Relaxed structures: InScO3

Shear strain was applied to InScO3 between [1-100] and [0001]. The strain is the decrease of the right angle between them, in hundredths of a radian. Only the atoms relaxed in the strained cells.

InScO3 (R32), +0.75% shear strain between [1-100] and [0001], relaxed in PBEsol (VASP):
{"group": "C2", "cell": {"a": 9.366, "b": 5.408, "c": 5.726, "beta": 122.61}, "sites": [["In", "4c", 0.1068, 0, 0.3198], ["O", "2a", 0, 0.3074, 0], ["O", "2b", 0, 0.2121, 0.5], ["O", "4c", 0.144, 0.6437, 0.4991], ["O", "4c", 0.1541, 0.8464, 0.9997], ["Sc", "4c", 0.1063, 0.5001, 0.8182]]}

InScO3 (R32), +1.5% shear strain between [1-100] and [0001], relaxed in PBEsol (VASP):
{"group": "C2", "cell": {"a": 9.367, "b": 5.408, "c": 5.706, "beta": 122.31}, "sites": [["In", "4c", 0.107, 0, 0.3198], ["O", "2a", 0, 0.3069, 0], ["O", "2b", 0, 0.2123, 0.5], ["O", "4c", 0.1439, 0.6433, 0.4982], ["O", "4c", 0.1543, 0.8468, 0.9993], ["Sc", "4c", 0.1065, 0.5003, 0.8183]]}

InScO3 (R32), +2.25% shear strain between [1-100] and [0001], relaxed in PBEsol (VASP):
{"group": "C2", "cell": {"a": 9.367, "b": 5.408, "c": 5.686, "beta": 122.0}, "sites": [["In", "4c", 0.1072, 0.0001, 0.3199], ["O", "2a", 0, 0.3064, 0], ["O", "2b", 0, 0.2125, 0.5], ["O", "4c", 0.1438, 0.6429, 0.4974], ["O", "4c", 0.1545, 0.8471, 0.999], ["Sc", "4c", 0.1067, 0.5004, 0.8183]]}
